Crystal record: Sr3SnGe5P6 (Cm)

Sr3SnGe5P6 was built from CaGe2P2 (R-3m) by replacing 16.7% of the Ge by Sn in an ordered pattern, then replacing Ca by Sr.

Method
The geometry is from r2SCAN (VASP, 500 eV cutoff) under symmetry constraints. Single-point runs followed with the hybrid HSE06 (VASP). Values from PBEsol (VASP) and the machine-learned potential PET-OMat-S follow a separate relaxation.

Computing times, on virtual CPUs of a shared Intel Xeon server
Method | k-points | One run
r2SCAN (VASP) | 5×5×4 | not given
r2SCAN (GPAW) | 5×5×4 | 18 min on 8 CPUs
PBEsol (VASP) | 5×5×4 | not given
MS0 (VASP) | 5×5×4 | not given
SCAN (VASP) | 5×5×4 | not given
N12-SX (VASP) | 3×3×2 | not given
HSE06 (VASP) | 6×6×4 | not given
PET-OMat-S | n/a | under 1 s on 1 CPU
One run is the wall time to compute the 15-atom cell from scratch, at fixed geometry with those k-points, plus any analysis of its bands, orbitals and charges, which differs between methods. HSE06 (VASP) takes its exact exchange from every second k-point along each axis.

The formation energy's elemental references include orthorhombic P.

Properties
Property | r2SCAN | HSE06 | PBEsol | PET-OMat-S
Band gap (eV) | 0.17 | 0.28 | 0.00 | n/a
Formation energy (eV/atom) | −0.471 | n/a | −0.461 | −0.441
Volume per atom (Å³) | 22.93 | n/a | 22.15 | 23.52
Bulk modulus (GPa) | n/a | n/a | n/a | 44

Stability
At 0 K, PET-OMat-S finds no imaginary vibration in a supercell of 60 atoms.

Structure
data_Sr3SnGe5P6
_symmetry_space_group_name_H-M 'Cm'
_symmetry_Int_Tables_number 8
_cell_length_a 6.81
_cell_length_b 11.795
_cell_length_c 8.859
_cell_angle_alpha 90
_cell_angle_beta 104.84
_cell_angle_gamma 90
loop_
_atom_site_label
_atom_site_fract_x
_atom_site_fract_y
_atom_site_fract_z
P1 0.4145 0.3347 0.2393
P2 0.4109 0 0.2406
P3 0.5996 0 0.7645
P4 0.0823 0.1729 0.7645
Sr1 0.0028 0 0.0009
Sr2 0.4997 0.1655 0.0028
Sn1 0.2037 0 0.6112
Ge1 0.2091 0.3333 0.6278
Ge2 0.2907 0.1673 0.3714
Ge3 0.7903 0 0.3713

Sr has 6 P at 3.00 to 3.08 Å; Sn has 3 Ge at 3.06 to 3.07 and 3 P at 2.69 Å.